Relaxed structures: Ti6MoWFe4

In Ti6MoWFe4, every Mo atom was replaced by Cr or Nb. Each began in the structure of Ti6MoWFe4, and the atoms and the lattice relaxed within its symmetry.

Ti6CrWFe4 (I4/mmm), relaxed in PBEsol (GPAW):
{"group": "I4/mmm", "cell": {"a": 4.184, "c": 18.094}, "sites": [["Cr", "2a", 0, 0, 0], ["Fe", "4e", 0, 0, 0.1701], ["Fe", "4e", 0, 0, 0.3298], ["Ti", "4d", 0, 0.5, 0.25], ["Ti", "8g", 0, 0.5, 0.0888], ["W", "2b", 0, 0, 0.5]]}

Ti6NbWFe4 (I4/mmm), relaxed in PBEsol (GPAW):
{"group": "I4/mmm", "cell": {"a": 4.178, "c": 18.909}, "sites": [["Fe", "4e", 0, 0, 0.1726], ["Fe", "4e", 0, 0, 0.3272], ["Nb", "2a", 0, 0, 0], ["Ti", "4d", 0, 0.5, 0.25], ["Ti", "8g", 0, 0.5, 0.0964], ["W", "2b", 0, 0, 0.5]]}
